Relaxed structures: W2Se3Te

In W2Se3Te, one W atom in 8 (site 1 of 4) was replaced by V or Bi. All runs used one cell of 24 atoms, in which the atoms and the lattice relaxed.

V substituting for W (site 1 of 4) in W2Se3Te (Pmm2), 1 in 8, relaxed in r2SCAN+rVV10:
{"group": "Amm2", "cell": {"a": 13.313, "b": 6.74, "c": 11.658}, "sites": [["Se", "4c", 0.1252, 0, 0.1662], ["Se", "4c", 0.1252, 0, 0.6663], ["Se", "4c", 0.3778, 0, 0.8327], ["Se", "4c", 0.3797, 0, 0.3302], ["Se", "8f", 0.3794, 0.246, 0.0845], ["Te", "8f", 0.1382, 0.2498, 0.4178], ["V", "2b", 0.5, 0, 0.1662], ["W", "2a", 0, 0, 0.3286], ["W", "2a", 0, 0, 0.8287], ["W", "2b", 0.5, 0, 0.6658], ["W", "4d", 0, 0.25, 0.5887], ["W", "4e", 0.5, 0.2497, 0.4166]]}

V substituting for W (site 1 of 4) in W2Se3Te (Pmm2), 1 in 8, relaxed in rVV10:
{"group": "Amm2", "cell": {"a": 13.387, "b": 6.848, "c": 11.842}, "sites": [["Se", "4c", 0.1269, 0, 0.1663], ["Se", "4c", 0.1269, 0, 0.6663], ["Se", "4c", 0.3763, 0, 0.8326], ["Se", "4c", 0.3783, 0, 0.33], ["Se", "8f", 0.3778, 0.2459, 0.0845], ["Te", "8f", 0.1398, 0.2498, 0.4179], ["V", "2b", 0.5, 0, 0.166], ["W", "2a", 0, 0, 0.3286], ["W", "2a", 0, 0, 0.8287], ["W", "2b", 0.5, 0, 0.6655], ["W", "4d", 0, 0.25, 0.5889], ["W", "4e", 0.5, 0.2496, 0.4166]]}

Bi substituting for W (site 1 of 4) in W2Se3Te (Pmm2), 1 in 8, spin-polarized, relaxed in r2SCAN+rVV10:
{"group": "Amm2", "cell": {"a": 13.323, "b": 6.943, "c": 12.01}, "sites": [["Bi", "2b", 0.5, 0, 0.1675], ["Se", "4c", 0.1231, 0, 0.1642], ["Se", "4c", 0.1232, 0, 0.6641], ["Se", "4c", 0.3724, 0, 0.3484], ["Se", "4c", 0.3833, 0, 0.8351], ["Se", "8f", 0.372, 0.2283, 0.5782], ["Te", "8f", 0.1342, 0.2497, 0.9159], ["W", "2a", 0, 0, 0.3254], ["W", "2a", 0, 0, 0.825], ["W", "2b", 0.5, 0, 0.6621], ["W", "4d", 0, 0.2499, 0.5882], ["W", "4e", 0.5, 0.239, 0.4218]]}

Bi substituting for W (site 1 of 4) in W2Se3Te (Pmm2), 1 in 8, spin-polarized, relaxed in rVV10:
{"group": "Amm2", "cell": {"a": 13.356, "b": 7.062, "c": 12.209}, "sites": [["Bi", "2b", 0.5, 0, 0.1674], ["Se", "4c", 0.1252, 0, 0.6638], ["Se", "4c", 0.1252, 0, 0.1639], ["Se", "4c", 0.3702, 0, 0.3491], ["Se", "4c", 0.3815, 0, 0.8354], ["Se", "8f", 0.3695, 0.2275, 0.5784], ["Te", "8f", 0.1359, 0.2496, 0.9156], ["W", "2a", 0, 0, 0.3249], ["W", "2a", 0, 0, 0.8244], ["W", "2b", 0.5, 0, 0.6621], ["W", "4d", 0, 0.2499, 0.5882], ["W", "4e", 0.5, 0.2389, 0.4222]]}
